Relaxed structures: Ge3Si3N8

In Ge3Si3N8, every Ge atom was replaced by Zr or Hf. Each began in the structure of Ge3Si3N8, and the atoms and the lattice relaxed within its symmetry.

Zr3Si3N8 (Imm2), held on the lattice of Ge3Si3N8, relaxed in PBE:
{"group": "Imm2", "cell": {"a": 5.68, "b": 5.705, "c": 8.053}, "sites": [["N", "4c", 0.2353, 0.5, 0.6153], ["N", "4c", 0.2474, 0.5, 0.1588], ["N", "4d", 0, 0.241, 0.8621], ["N", "4d", 0, 0.2933, 0.3749], ["Si", "2b", 0, 0.5, 0.7438], ["Si", "4c", 0.2373, 0.5, 0.3757], ["Zr", "2a", 0, 0, 0.5005], ["Zr", "4d", 0, 0.2481, 0.116]]}
